Relaxed structures: MgSnS2

Films of MgSnS2 with (110) faces were cut to different thicknesses. Each has the bulk's composition, and bare surfaces. Indices refer to the conventional cell of the ordered crystal (P4/mmm). On the cubic axes of the simpler crystal in which Mg and Sn aren't told apart, (110) is of the type {100}. The in-plane lattice was held at the bulk's, and all atoms relaxed.

The (110) surface of MgSnS2 (P4/mmm), 5.6 Å film, relaxed in PBE (VASP):
8
Lattice="5.5766 0 0 0 5.588 0 0 0 15.7937" pbc="T T F"
Sn 2.788 0 6.357
S 0 0 6.501
S 2.788 2.794 6.752
Mg 0 2.794 6.87
Mg 0 0 8.924
S 2.788 0 9.042
S 0 2.794 9.293
Sn 2.788 2.794 9.437

The (110) surface of MgSnS2 (P4/mmm), 8.4 Å film, relaxed in PBE (VASP):
12
Lattice="5.5766 0 0 0 5.588 0 0 0 18.5874" pbc="T T F"
Sn 2.788 0 6.44
S 2.788 2.794 6.455
S 0 0 6.767
Mg 0 2.794 6.813
Mg 0 0 9.294
S 2.788 0 9.294
S 0 2.794 9.294
Sn 2.788 2.794 9.294
S 0 0 11.82
Mg 0 2.794 11.775
Sn 2.788 0 12.148
S 2.788 2.794 12.133

The (110) surface of MgSnS2 (P4/mmm), 11.2 Å film, relaxed in PBE (VASP):
16
Lattice="5.5766 0 0 0 5.588 0 0 0 21.3811" pbc="T T F"
Sn 2.788 0 6.345
S 2.788 2.794 6.579
S 0 0 6.763
Mg 0 2.794 6.946
S 2.788 0 9.04
Mg 0 0 9.264
Sn 2.788 2.794 9.285
S 0 2.794 9.441
S 0 0 11.94
Sn 2.788 0 12.096
Mg 0 2.794 12.117
S 2.788 2.794 12.341
Mg 0 0 14.435
S 0 2.794 14.618
S 2.788 0 14.802
Sn 2.788 2.794 15.036
